Relaxed structures: InAs

A uniaxial stress strained InAs along [111]. Positive strain is tensile. The atoms and the rest of the lattice relaxed, so that the only stress is the imposed one.

InAs (F-43m), -1% uniaxial strain along [111], relaxed in PBEsol (Quantum ESPRESSO):
{"group": "R3m", "cell": {"a": 4.316, "c": 10.44}, "sites": [["As", "3a", 0, 0, 0.9992], ["In", "3a", 0, 0, 0.2508]]}

InAs (F-43m), +1% uniaxial strain along [111], relaxed in PBEsol (Quantum ESPRESSO):
{"group": "R3m", "cell": {"a": 4.294, "c": 10.65}, "sites": [["As", "3a", 0, 0, 0.9993], ["In", "3a", 0, 0, 0.7507]]}

InAs (F-43m), +2% uniaxial strain along [111], relaxed in PBEsol (Quantum ESPRESSO):
{"group": "R3m", "cell": {"a": 4.285, "c": 10.756}, "sites": [["As", "3a", 0, 0, 0.9987], ["In", "3a", 0, 0, 0.7513]]}

InAs (F-43m), +2% uniaxial strain along [111], other dimensions held, relaxed in PBEsol (Quantum ESPRESSO):
{"group": "R3m", "cell": {"a": 4.305, "c": 10.756}, "sites": [["As", "3a", 0, 0, 0.999], ["In", "3a", 0, 0, 0.751]]}
